Relaxed structures: BP

In BP, one B atom in 36 was replaced by Ni or Se. All runs used one cell of 72 atoms, in which the atoms and the lattice relaxed.

BP (P63mc), relaxed in SOGGA (VASP):
{"group": "P6_3mc", "cell": {"a": 3.172, "c": 5.262}, "sites": [["B", "2b", "1/3", "2/3", 0.9999], ["P", "2b", "1/3", "2/3", 0.6259]]}

Ni substituting for B in BP (P63mc), 1 in 36, spin-polarized, relaxed in r2SCAN (our DFT code):
{"group": "P3m1", "cell": {"a": 9.583, "c": 10.665}, "sites": [["B", "1a", 0, 0, 0.5016], ["B", "1b", "1/3", "2/3", 0.0002], ["B", "1b", "1/3", "2/3", 0.4996], ["B", "1c", "2/3", "1/3", 0.4993], ["B", "1c", "2/3", "1/3", 0.9997], ["B", "3d", 0.1106, 0.5553, 0.2494], ["B", "3d", 0.1112, 0.5556, 0.7501], ["B", "3d", 0.1123, 0.2245, 0.2562], ["B", "3d", 0.1132, 0.2264, 0.7463], ["B", "3d", 0.4444, 0.2222, 0.2492], ["B", "3d", 0.4445, 0.2222, 0.7501], ["B", "6e", 0.3329, 0.0001, 0.0003], ["B", "6e", 0.3349, 0.0006, 0.5003], ["Ni", "1a", 0, 0, 0.0082], ["P", "1a", 0, 0, 0.2054], ["P", "1a", 0, 0, 0.6871], ["P", "1b", "1/3", "2/3", 0.1869], ["P", "1b", "1/3", "2/3", 0.6866], ["P", "1c", "2/3", "1/3", 0.1863], ["P", "1c", "2/3", "1/3", 0.6865], ["P", "3d", 0.1111, 0.5555, 0.4364], ["P", "3d", 0.1115, 0.5558, 0.9364], ["P", "3d", 0.1123, 0.2247, 0.4404], ["P", "3d", 0.1161, 0.2321, 0.9282], ["P", "3d", 0.4443, 0.2221, 0.9367], ["P", "3d", 0.4445, 0.2223, 0.4362], ["P", "6e", 0.0006, 0.3325, 0.1872], ["P", "6e", 0.335, 0.0006, 0.6857]]}

Ni substituting for B in BP (P63mc), 1 in 36, spin-polarized, relaxed in PBEsol (our DFT code):
{"group": "P3m1", "cell": {"a": 9.546, "c": 10.62}, "sites": [["B", "1a", 0, 0, 0.5016], ["B", "1b", "1/3", "2/3", 0.0003], ["B", "1b", "1/3", "2/3", 0.4996], ["B", "1c", "2/3", "1/3", 0.4994], ["B", "1c", "2/3", "1/3", 0.9997], ["B", "3d", 0.1106, 0.5553, 0.2494], ["B", "3d", 0.1113, 0.5556, 0.7502], ["B", "3d", 0.1123, 0.2246, 0.2562], ["B", "3d", 0.1132, 0.2264, 0.7462], ["B", "3d", 0.4444, 0.2222, 0.2492], ["B", "3d", 0.4445, 0.2223, 0.7502], ["B", "6e", 0.3327, 0.0001, 0.0005], ["B", "6e", 0.335, 0.0007, 0.5003], ["Ni", "1a", 0, 0, 0.0083], ["P", "1a", 0, 0, 0.205], ["P", "1a", 0, 0, 0.6873], ["P", "1b", "1/3", "2/3", 0.187], ["P", "1b", "1/3", "2/3", 0.6865], ["P", "1c", "2/3", "1/3", 0.1862], ["P", "1c", "2/3", "1/3", 0.6865], ["P", "3d", 0.1111, 0.5555, 0.4363], ["P", "3d", 0.1116, 0.5558, 0.9364], ["P", "3d", 0.1123, 0.2246, 0.4405], ["P", "3d", 0.1162, 0.2323, 0.9283], ["P", "3d", 0.4442, 0.2221, 0.9367], ["P", "3d", 0.4446, 0.2223, 0.436], ["P", "6e", 0.0006, 0.3324, 0.1871], ["P", "6e", 0.3351, 0.0007, 0.6857]]}

Ni substituting for B in BP (P63mc), 1 in 36, spin-polarized, relaxed in SOGGA (VASP):
{"group": "P3m1", "cell": {"a": 9.523, "c": 10.596}, "sites": [["B", "1a", 0, 0, 0.5016], ["B", "1b", "1/3", "2/3", 0.0004], ["B", "1b", "1/3", "2/3", 0.4996], ["B", "1c", "2/3", "1/3", 0.4994], ["B", "1c", "2/3", "1/3", 0.9997], ["B", "3d", 0.1105, 0.5553, 0.2494], ["B", "3d", 0.1113, 0.5556, 0.7503], ["B", "3d", 0.1123, 0.2247, 0.2563], ["B", "3d", 0.1132, 0.2263, 0.7461], ["B", "3d", 0.4444, 0.2222, 0.2492], ["B", "3d", 0.4446, 0.2223, 0.7502], ["B", "6e", 0.3326, 0.0001, 0.0005], ["B", "6e", 0.335, 0.0007, 0.5003], ["Ni", "1a", 0, 0, 0.0084], ["P", "1a", 0, 0, 0.205], ["P", "1a", 0, 0, 0.6872], ["P", "1b", "1/3", "2/3", 0.1869], ["P", "1b", "1/3", "2/3", 0.6865], ["P", "1c", "2/3", "1/3", 0.1862], ["P", "1c", "2/3", "1/3", 0.6865], ["P", "3d", 0.1111, 0.5556, 0.4362], ["P", "3d", 0.1116, 0.5558, 0.9364], ["P", "3d", 0.1123, 0.2246, 0.4405], ["P", "3d", 0.1162, 0.2323, 0.9282], ["P", "3d", 0.4442, 0.2221, 0.9367], ["P", "3d", 0.4446, 0.2223, 0.436], ["P", "6e", 0.0006, 0.3324, 0.187], ["P", "6e", 0.3352, 0.0008, 0.6857]]}

Ni substituting for B in BP (P63mc), 1 in 36, spin-polarized, relaxed in r2SCAN+rVV10 (our DFT code):
{"group": "P3m1", "cell": {"a": 9.57, "c": 10.653}, "sites": [["B", "1a", 0, 0, 0.5016], ["B", "1b", "1/3", "2/3", 0.0003], ["B", "1b", "1/3", "2/3", 0.4996], ["B", "1c", "2/3", "1/3", 0.4993], ["B", "1c", "2/3", "1/3", 0.9998], ["B", "3d", 0.1106, 0.5553, 0.2494], ["B", "3d", 0.1112, 0.5556, 0.7501], ["B", "3d", 0.1123, 0.2246, 0.2563], ["B", "3d", 0.1132, 0.2264, 0.7463], ["B", "3d", 0.4444, 0.2222, 0.2492], ["B", "3d", 0.4445, 0.2222, 0.7501], ["B", "6e", 0.3328, 0.0001, 0.0003], ["B", "6e", 0.3349, 0.0006, 0.5003], ["Ni", "1a", 0, 0, 0.0083], ["P", "1a", 0, 0, 0.2054], ["P", "1a", 0, 0, 0.6871], ["P", "1b", "1/3", "2/3", 0.1869], ["P", "1b", "1/3", "2/3", 0.6865], ["P", "1c", "2/3", "1/3", 0.1863], ["P", "1c", "2/3", "1/3", 0.6865], ["P", "3d", 0.1111, 0.5555, 0.4363], ["P", "3d", 0.1115, 0.5558, 0.9364], ["P", "3d", 0.1123, 0.2247, 0.4405], ["P", "3d", 0.116, 0.232, 0.9281], ["P", "3d", 0.4443, 0.2221, 0.9367], ["P", "3d", 0.4445, 0.2223, 0.4361], ["P", "6e", 0.0006, 0.3325, 0.1872], ["P", "6e", 0.335, 0.0007, 0.6857]]}

Se substituting for B in BP (P63mc), 1 in 36, relaxed in r2SCAN (our DFT code):
{"group": "P3m1", "cell": {"a": 9.646, "c": 10.635}, "sites": [["B", "1a", 0, 0, 0.503], ["B", "1b", "1/3", "2/3", 0.0002], ["B", "1b", "1/3", "2/3", 0.5006], ["B", "1c", "2/3", "1/3", 0.4997], ["B", "1c", "2/3", "1/3", 0.9988], ["B", "3d", 0.1107, 0.5554, 0.7502], ["B", "3d", 0.1117, 0.5559, 0.2502], ["B", "3d", 0.113, 0.2261, 0.2545], ["B", "3d", 0.1145, 0.229, 0.7468], ["B", "3d", 0.4442, 0.2221, 0.7496], ["B", "3d", 0.4448, 0.2224, 0.2492], ["B", "6e", 0.3351, 0.0008, 0.4998], ["B", "6e", 0.3376, 0.001, 0.0008], ["P", "1a", 0, 0, 0.214], ["P", "1a", 0, 0, 0.6918], ["P", "1b", "1/3", "2/3", 0.187], ["P", "1b", "1/3", "2/3", 0.688], ["P", "1c", "2/3", "1/3", 0.1858], ["P", "1c", "2/3", "1/3", 0.687], ["P", "3d", 0.1106, 0.5553, 0.9371], ["P", "3d", 0.1115, 0.5557, 0.4369], ["P", "3d", 0.1122, 0.2243, 0.4408], ["P", "3d", 0.1352, 0.2704, 0.9244], ["P", "3d", 0.4438, 0.2219, 0.9365], ["P", "3d", 0.4448, 0.2224, 0.4363], ["P", "6e", 0.0002, 0.3336, 0.1873], ["P", "6e", 0.3354, 0.0008, 0.6856], ["Se", "1a", 0, 0, 0.0015]]}

Se substituting for B in BP (P63mc), 1 in 36, relaxed in PBEsol (our DFT code):
{"group": "P3m1", "cell": {"a": 9.607, "c": 10.588}, "sites": [["B", "1a", 0, 0, 0.5028], ["B", "1b", "1/3", "2/3", 0.0003], ["B", "1b", "1/3", "2/3", 0.5008], ["B", "1c", "2/3", "1/3", 0.4998], ["B", "1c", "2/3", "1/3", 0.9989], ["B", "3d", 0.1109, 0.5554, 0.7503], ["B", "3d", 0.1117, 0.5559, 0.2503], ["B", "3d", 0.1132, 0.2263, 0.2543], ["B", "3d", 0.1143, 0.2285, 0.7463], ["B", "3d", 0.4442, 0.2221, 0.7497], ["B", "3d", 0.4449, 0.2224, 0.2493], ["B", "6e", 0.3352, 0.0009, 0.4998], ["B", "6e", 0.3378, 0.0015, 0.0012], ["P", "1a", 0, 0, 0.2145], ["P", "1a", 0, 0, 0.6917], ["P", "1b", "1/3", "2/3", 0.187], ["P", "1b", "1/3", "2/3", 0.6881], ["P", "1c", "2/3", "1/3", 0.1858], ["P", "1c", "2/3", "1/3", 0.687], ["P", "3d", 0.1108, 0.5554, 0.9371], ["P", "3d", 0.1116, 0.5558, 0.4369], ["P", "3d", 0.1121, 0.2243, 0.4408], ["P", "3d", 0.1355, 0.2709, 0.9243], ["P", "3d", 0.444, 0.222, 0.9365], ["P", "3d", 0.4449, 0.2225, 0.4363], ["P", "6e", 0.0001, 0.3336, 0.1874], ["P", "6e", 0.3355, 0.0009, 0.6855], ["Se", "1a", 0, 0, 0.9997]]}

Se substituting for B in BP (P63mc), 1 in 36, relaxed in SOGGA (VASP):
{"group": "P3m1", "cell": {"a": 9.583, "c": 10.56}, "sites": [["B", "1a", 0, 0, 0.5028], ["B", "1b", "1/3", "2/3", 0.0003], ["B", "1b", "1/3", "2/3", 0.5009], ["B", "1c", "2/3", "1/3", 0.4999], ["B", "1c", "2/3", "1/3", 0.9989], ["B", "3d", 0.1109, 0.5555, 0.7504], ["B", "3d", 0.1118, 0.5559, 0.2503], ["B", "3d", 0.1132, 0.2264, 0.2541], ["B", "3d", 0.1142, 0.2283, 0.7463], ["B", "3d", 0.4442, 0.2221, 0.7498], ["B", "3d", 0.4449, 0.2225, 0.2494], ["B", "6e", 0.3352, 0.0009, 0.4997], ["B", "6e", 0.338, 0.0019, 0.0014], ["P", "1a", 0, 0, 0.2139], ["P", "1a", 0, 0, 0.6918], ["P", "1b", "1/3", "2/3", 0.187], ["P", "1b", "1/3", "2/3", 0.6882], ["P", "1c", "2/3", "1/3", 0.1857], ["P", "1c", "2/3", "1/3", 0.687], ["P", "3d", 0.1108, 0.5554, 0.9371], ["P", "3d", 0.1116, 0.5558, 0.4369], ["P", "3d", 0.1121, 0.2241, 0.4407], ["P", "3d", 0.1357, 0.2715, 0.9243], ["P", "3d", 0.4441, 0.222, 0.9364], ["P", "3d", 0.445, 0.2225, 0.4363], ["P", "6e", 0.0001, 0.3337, 0.1875], ["P", "6e", 0.3356, 0.0009, 0.6855], ["Se", "1a", 0, 0, 0.9985]]}

Se substituting for B in BP (P63mc), 1 in 36, relaxed in r2SCAN+rVV10 (our DFT code):
{"group": "P3m1", "cell": {"a": 9.632, "c": 10.622}, "sites": [["B", "1a", 0, 0, 0.503], ["B", "1b", "1/3", "2/3", 0.0002], ["B", "1b", "1/3", "2/3", 0.5007], ["B", "1c", "2/3", "1/3", 0.4997], ["B", "1c", "2/3", "1/3", 0.9988], ["B", "3d", 0.1107, 0.5554, 0.7502], ["B", "3d", 0.1117, 0.5559, 0.2503], ["B", "3d", 0.113, 0.2261, 0.2544], ["B", "3d", 0.1144, 0.2288, 0.7468], ["B", "3d", 0.4442, 0.2221, 0.7497], ["B", "3d", 0.4448, 0.2224, 0.2492], ["B", "6e", 0.3351, 0.0008, 0.4998], ["B", "6e", 0.3376, 0.0011, 0.0009], ["P", "1a", 0, 0, 0.2138], ["P", "1a", 0, 0, 0.6919], ["P", "1b", "1/3", "2/3", 0.187], ["P", "1b", "1/3", "2/3", 0.688], ["P", "1c", "2/3", "1/3", 0.1857], ["P", "1c", "2/3", "1/3", 0.687], ["P", "3d", 0.1106, 0.5553, 0.9371], ["P", "3d", 0.1115, 0.5557, 0.4369], ["P", "3d", 0.1121, 0.2243, 0.4408], ["P", "3d", 0.1352, 0.2704, 0.9245], ["P", "3d", 0.4438, 0.2219, 0.9365], ["P", "3d", 0.4449, 0.2224, 0.4362], ["P", "6e", 0.0002, 0.3336, 0.1873], ["P", "6e", 0.3354, 0.0008, 0.6855], ["Se", "1a", 0, 0, 0.0012]]}

Se substituting for B in BP (P63mc), 1 in 36, relaxed in HSE06 (our DFT code):
{"group": "P3m1", "cell": {"a": 9.62, "c": 10.593}, "sites": [["B", "1a", 0, 0, 0.503], ["B", "1b", "1/3", "2/3", 0.0003], ["B", "1b", "1/3", "2/3", 0.5008], ["B", "1c", "2/3", "1/3", 0.4998], ["B", "1c", "2/3", "1/3", 0.9987], ["B", "3d", 0.1108, 0.5554, 0.7504], ["B", "3d", 0.1117, 0.5559, 0.2503], ["B", "3d", 0.113, 0.226, 0.254], ["B", "3d", 0.1145, 0.229, 0.7468], ["B", "3d", 0.4441, 0.2221, 0.7496], ["B", "3d", 0.4448, 0.2224, 0.2493], ["B", "6e", 0.335, 0.0008, 0.4997], ["B", "6e", 0.3378, 0.0013, 0.0011], ["P", "1a", 0, 0, 0.2118], ["P", "1a", 0, 0, 0.6922], ["P", "1b", "1/3", "2/3", 0.1871], ["P", "1b", "1/3", "2/3", 0.6882], ["P", "1c", "2/3", "1/3", 0.1859], ["P", "1c", "2/3", "1/3", 0.6872], ["P", "3d", 0.1106, 0.5553, 0.9372], ["P", "3d", 0.1115, 0.5558, 0.437], ["P", "3d", 0.112, 0.2241, 0.4407], ["P", "3d", 0.1359, 0.2718, 0.9246], ["P", "3d", 0.4438, 0.2219, 0.9366], ["P", "3d", 0.4449, 0.2224, 0.4364], ["P", "6e", 0.0001, 0.3336, 0.1874], ["P", "6e", 0.3354, 0.0007, 0.6856], ["Se", "1a", 0, 0, 0.999]]}
